Relaxed structures: Ti5Co4Pt

In Ti5Co4Pt, every Co atom was replaced by Ni, Cu or Rh. Each began in the structure of Ti5Co4Pt, and the atoms and the lattice relaxed within its symmetry.

Ti5Co4Pt (P4/mmm), spin-polarized, relaxed in r2SCAN:
{"group": "P4/mmm", "cell": {"a": 2.973, "c": 15.62}, "sites": [["Co", "2h", 0.5, 0.5, 0.0953], ["Co", "2h", 0.5, 0.5, 0.2878], ["Pt", "1d", 0.5, 0.5, 0.5], ["Ti", "1a", 0, 0, 0], ["Ti", "2g", 0, 0, 0.1917], ["Ti", "2g", 0, 0, 0.3844]]}

Ti5Co4Pt (P4/mmm), spin-polarized, relaxed in r2SCAN+rVV10:
{"group": "P4/mmm", "cell": {"a": 2.965, "c": 15.554}, "sites": [["Co", "2h", 0.5, 0.5, 0.0954], ["Co", "2h", 0.5, 0.5, 0.2881], ["Pt", "1d", 0.5, 0.5, 0.5], ["Ti", "1a", 0, 0, 0], ["Ti", "2g", 0, 0, 0.1919], ["Ti", "2g", 0, 0, 0.3846]]}

Ti5Ni4Pt (P4/mmm), unstable to distortion according to a learned potential, relaxed in PBEsol:
{"group": "P4/mmm", "cell": {"a": 2.852, "c": 16.561}, "sites": [["Ni", "2h", 0.5, 0.5, 0.1007], ["Ni", "2h", 0.5, 0.5, 0.2843], ["Pt", "1d", 0.5, 0.5, 0.5], ["Ti", "1a", 0, 0, 0], ["Ti", "2g", 0, 0, 0.193], ["Ti", "2g", 0, 0, 0.3867]]}

Ti5Ni4Pt (P4/mmm), unstable to distortion according to a learned potential, relaxed in r2SCAN+rVV10:
{"group": "P4/mmm", "cell": {"a": 2.877, "c": 16.454}, "sites": [["Ni", "2h", 0.5, 0.5, 0.103], ["Ni", "2h", 0.5, 0.5, 0.2822], ["Pt", "1d", 0.5, 0.5, 0.5], ["Ti", "1a", 0, 0, 0], ["Ti", "2g", 0, 0, 0.1931], ["Ti", "2g", 0, 0, 0.3864]]}

Ti5Cu4Pt (P4/mmm), spin-polarized, unstable to distortion according to a learned potential, relaxed in r2SCAN:
{"group": "P4/mmm", "cell": {"a": 3.081, "c": 15.425}, "sites": [["Cu", "2h", 0.5, 0.5, 0.0974], ["Cu", "2h", 0.5, 0.5, 0.2949], ["Pt", "1d", 0.5, 0.5, 0.5], ["Ti", "1a", 0, 0, 0], ["Ti", "2g", 0, 0, 0.1971], ["Ti", "2g", 0, 0, 0.3937]]}

Ti5Cu4Pt (P4/mmm), spin-polarized, unstable to distortion according to a learned potential, relaxed in PBEsol:
{"group": "P4/mmm", "cell": {"a": 3.118, "c": 14.692}, "sites": [["Cu", "2h", 0.5, 0.5, 0.0984], ["Cu", "2h", 0.5, 0.5, 0.2955], ["Pt", "1d", 0.5, 0.5, 0.5], ["Ti", "1a", 0, 0, 0], ["Ti", "2g", 0, 0, 0.1984], ["Ti", "2g", 0, 0, 0.3946]]}

Ti5Cu4Pt (P4/mmm), spin-polarized, unstable to distortion according to a learned potential, relaxed in r2SCAN+rVV10:
{"group": "P4/mmm", "cell": {"a": 3.074, "c": 15.348}, "sites": [["Cu", "2h", 0.5, 0.5, 0.0974], ["Cu", "2h", 0.5, 0.5, 0.2949], ["Pt", "1d", 0.5, 0.5, 0.5], ["Ti", "1a", 0, 0, 0], ["Ti", "2g", 0, 0, 0.1971], ["Ti", "2g", 0, 0, 0.3935]]}

Ti5Rh4Pt (P4/mmm), relaxed in PBEsol:
{"group": "P4/mmm", "cell": {"a": 2.896, "c": 17.371}, "sites": [["Pt", "1d", 0.5, 0.5, 0.5], ["Rh", "2h", 0.5, 0.5, 0.1006], ["Rh", "2h", 0.5, 0.5, 0.2923], ["Ti", "1a", 0, 0, 0], ["Ti", "2g", 0, 0, 0.1966], ["Ti", "2g", 0, 0, 0.3928]]}

Ti5Rh4Pt (P4/mmm), relaxed in r2SCAN+rVV10:
{"group": "P4/mmm", "cell": {"a": 2.916, "c": 17.33}, "sites": [["Pt", "1d", 0.5, 0.5, 0.5], ["Rh", "2h", 0.5, 0.5, 0.102], ["Rh", "2h", 0.5, 0.5, 0.2915], ["Ti", "1a", 0, 0, 0], ["Ti", "2g", 0, 0, 0.1966], ["Ti", "2g", 0, 0, 0.3928]]}

Ti5Rh4Pt (P4/mmm), held on the lattice of Ti5Co4Pt, relaxed in r2SCAN:
{"group": "P4/mmm", "cell": {"a": 2.973, "c": 15.611}, "sites": [["Pt", "1d", 0.5, 0.5, 0.5], ["Rh", "2h", 0.5, 0.5, 0.0972], ["Rh", "2h", 0.5, 0.5, 0.2917], ["Ti", "1a", 0, 0, 0], ["Ti", "2g", 0, 0, 0.1956], ["Ti", "2g", 0, 0, 0.3941]]}

Ti5Rh4Pt (P4/mmm), held on the lattice of Ti5Co4Pt, relaxed in PBEsol:
{"group": "P4/mmm", "cell": {"a": 2.881, "c": 15.853}, "sites": [["Pt", "1d", 0.5, 0.5, 0.5], ["Rh", "2h", 0.5, 0.5, 0.0986], ["Rh", "2h", 0.5, 0.5, 0.2931], ["Ti", "1a", 0, 0, 0], ["Ti", "2g", 0, 0, 0.1962], ["Ti", "2g", 0, 0, 0.3935]]}

Ti5Rh4Pt (P4/mmm), held on the lattice of Ti5Co4Pt, relaxed in r2SCAN+rVV10:
{"group": "P4/mmm", "cell": {"a": 2.965, "c": 15.551}, "sites": [["Pt", "1d", 0.5, 0.5, 0.5], ["Rh", "2h", 0.5, 0.5, 0.0972], ["Rh", "2h", 0.5, 0.5, 0.2918], ["Ti", "1a", 0, 0, 0], ["Ti", "2g", 0, 0, 0.1957], ["Ti", "2g", 0, 0, 0.3941]]}
